Crystal record: Y2CdCu (P4/mmm)

Y2CdCu was derived from Y2AuCu (P4/mmm) by replacing Au by Cd.

Structure relaxed by r2SCAN in a DFT program. Relaxed separately: the hybrid HSE06.

Computing times, on virtual CPUs of a shared AMD EPYC server
Method | k-points | One run
r2SCAN | 8×8×11 | 44 s on 1 CPU
HSE06 | 7×7×9 | 52 s on 4 CPUs
One run is the wall time to compute the 4-atom cell from scratch, at fixed geometry with those k-points, plus any analysis of its bands, orbitals and charges, which differs between methods.

The plasma energy is the unscreened one, from the bands' slopes on the Fermi surface, which was sampled on a fine grid of its own, and not on the k-mesh. It is not the plasmon's energy, which is shifted by transitions between bands. Among metals that have been measured, Drude fits to optical data mostly come within 10% of such values for simple and noble metals. They are up to about 40% lower for transition metals and their compounds, and lower still for strongly correlated ones. The mean over directions is a root mean square. The product ρλ of resistivity and mean free path follows from the Fermi surface alone, which was sampled on a fine grid of its own, and not on the k-mesh. It assumes one mean free path λ for all electrons, and gives neither ρ nor λ by itself. The smaller it is, the less resistivity a thin film's or wire's surfaces add. As a guide to real films it is rough: among metals that have been measured, fits to resistivity against thickness match it for some, and are larger for most, at times tenfold. The mean over directions is a harmonic one. HSE06 tends to make a metal's bands too wide and its moments too large, so a GGA is often nearer to measurement.

data_Y2CdCu
_symmetry_space_group_name_H-M 'P4/mmm'
_symmetry_Int_Tables_number 123
_cell_length_a 5.104
_cell_length_b 5.104
_cell_length_c 3.624
_cell_angle_alpha 90
_cell_angle_beta 90
_cell_angle_gamma 90
loop_
_atom_site_label
_atom_site_fract_x
_atom_site_fract_y
_atom_site_fract_z
Cu1 0 0 0
Y1 0 0.5 0.5
Cd1 0.5 0.5 0

Formation energy (eV/atom): r2SCAN gives −0.267, HSE06 gives −0.284
Volume per atom (Å³): r2SCAN gives 23.60, HSE06 gives 24.13
Drude plasma energy (mean over directions), in eV: r2SCAN gives 3.98
Resistivity times mean free path, ρλ (mean over directions), in 10⁻¹⁶ Ω m²: r2SCAN gives 15.0

It has no band gap in r2SCAN, and the states at the Fermi level are mainly Y d. It has none in HSE06 either.

At 0 K, PBEsol in a DFT program finds an imaginary vibration in a supercell of 144 atoms, which may only come from too few k-points, though HSE06 finds no imaginary vibration at the zone centre.